Relaxed structures: CoPdSi2

Biaxial strain was applied to CoPdSi2 in the (100) plane. Positive strain is tensile. The atoms and the rest of the lattice relaxed, so that the only stress is the imposed one.

CoPdSi2 (P21), +1% biaxial strain in the (100) plane, relaxed in PBEsol (VASP):
{"group": "P2_1", "cell": {"a": 4.537, "b": 4.658, "c": 4.65, "beta": 91.74}, "sites": [["Co", "2a", 0.1525, 0.1567, 0.8994], ["Pd", "2a", 0.3528, 0.8539, 0.4041], ["Si", "2a", 0.1387, 0.3405, 0.3824], ["Si", "2a", 0.3332, 0.6488, 0.9203]]}

CoPdSi2 (P21), +1% biaxial strain in the (100) plane, relaxed in r2SCAN (VASP):
{"group": "P2_1", "cell": {"a": 4.543, "b": 4.665, "c": 4.66, "beta": 91.86}, "sites": [["Co", "2a", 0.1528, 0.1574, 0.9003], ["Pd", "2a", 0.3528, 0.8539, 0.4044], ["Si", "2a", 0.1372, 0.3406, 0.3803], ["Si", "2a", 0.3331, 0.6481, 0.921]]}

CoPdSi2 (P21), +1% biaxial strain in the (100) plane, relaxed in PBE (CP2K):
{"group": "P2_1", "cell": {"a": 4.584, "b": 4.716, "c": 4.708, "beta": 91.85}, "sites": [["Co", "2a", 0.1525, 0.1569, 0.8998], ["Pd", "2a", 0.3525, 0.8544, 0.4046], ["Si", "2a", 0.1384, 0.3399, 0.3811], ["Si", "2a", 0.3329, 0.6488, 0.9216]]}

CoPdSi2 (P21), +2% biaxial strain in the (100) plane, relaxed in PBEsol (VASP):
{"group": "P2_1", "cell": {"a": 4.489, "b": 4.704, "c": 4.696, "beta": 91.66}, "sites": [["Co", "2a", 0.1512, 0.1575, 0.9004], ["Pd", "2a", 0.3542, 0.8531, 0.4047], ["Si", "2a", 0.1386, 0.3395, 0.3791], ["Si", "2a", 0.3353, 0.65, 0.9214]]}

CoPdSi2 (P21), +2% biaxial strain in the (100) plane, relaxed in r2SCAN (VASP):
{"group": "P2_1", "cell": {"a": 4.492, "b": 4.712, "c": 4.706, "beta": 91.73}, "sites": [["Co", "2a", 0.1515, 0.1584, 0.9015], ["Pd", "2a", 0.3542, 0.8527, 0.4054], ["Si", "2a", 0.1374, 0.3395, 0.3762], ["Si", "2a", 0.3355, 0.6495, 0.9222]]}

CoPdSi2 (P21), +2% biaxial strain in the (100) plane, relaxed in PBE (CP2K):
{"group": "P2_1", "cell": {"a": 4.534, "b": 4.763, "c": 4.754, "beta": 91.74}, "sites": [["Co", "2a", 0.1509, 0.1575, 0.9009], ["Pd", "2a", 0.3541, 0.8538, 0.4054], ["Si", "2a", 0.1382, 0.3387, 0.3775], ["Si", "2a", 0.3353, 0.6501, 0.9229]]}

CoPdSi2 (P21), +3% biaxial strain in the (100) plane, relaxed in PBEsol (VASP):
{"group": "P2_1", "cell": {"a": 4.442, "b": 4.75, "c": 4.742, "beta": 91.53}, "sites": [["Co", "2a", 0.1494, 0.1584, 0.9014], ["Pd", "2a", 0.3559, 0.8521, 0.4052], ["Si", "2a", 0.1384, 0.3385, 0.3756], ["Si", "2a", 0.3375, 0.651, 0.9223]]}

CoPdSi2 (P21), +3% biaxial strain in the (100) plane, relaxed in r2SCAN (VASP):
{"group": "P2_1", "cell": {"a": 4.445, "b": 4.758, "c": 4.752, "beta": 91.57}, "sites": [["Co", "2a", 0.1498, 0.1597, 0.9028], ["Pd", "2a", 0.3559, 0.8511, 0.4065], ["Si", "2a", 0.1375, 0.3385, 0.3719], ["Si", "2a", 0.3381, 0.6508, 0.923]]}

CoPdSi2 (P21), +3% biaxial strain in the (100) plane, relaxed in PBE (CP2K):
{"group": "P2_1", "cell": {"a": 4.487, "b": 4.81, "c": 4.801, "beta": 91.62}, "sites": [["Co", "2a", 0.149, 0.1578, 0.9021], ["Pd", "2a", 0.356, 0.8533, 0.4061], ["Si", "2a", 0.1379, 0.3377, 0.3739], ["Si", "2a", 0.3377, 0.6512, 0.924]]}

CoPdSi2 (P21), +3% biaxial strain in the (100) plane, other dimensions held, relaxed in PBEsol (VASP):
{"group": "P2_1", "cell": {"a": 4.591, "b": 4.75, "c": 4.742, "beta": 91.86}, "sites": [["Co", "2a", 0.1489, 0.1544, 0.8986], ["Pd", "2a", 0.3558, 0.8569, 0.4026], ["Si", "2a", 0.1375, 0.339, 0.3829], ["Si", "2a", 0.3335, 0.6496, 0.9229]]}

CoPdSi2 (P21), +3% biaxial strain in the (100) plane, other dimensions held, relaxed in r2SCAN (VASP):
{"group": "P2_1", "cell": {"a": 4.599, "b": 4.758, "c": 4.752, "beta": 92.0}, "sites": [["Co", "2a", 0.1492, 0.1549, 0.8996], ["Pd", "2a", 0.3563, 0.8574, 0.4025], ["Si", "2a", 0.1356, 0.3388, 0.3805], ["Si", "2a", 0.333, 0.6488, 0.9238]]}

CoPdSi2 (P21), +3% biaxial strain in the (100) plane, other dimensions held, relaxed in PBE (CP2K):
{"group": "P2_1", "cell": {"a": 4.64, "b": 4.81, "c": 4.801, "beta": 91.98}, "sites": [["Co", "2a", 0.1477, 0.1526, 0.8981], ["Pd", "2a", 0.3568, 0.8596, 0.4017], ["Si", "2a", 0.1365, 0.338, 0.3823], ["Si", "2a", 0.3325, 0.6498, 0.9248]]}
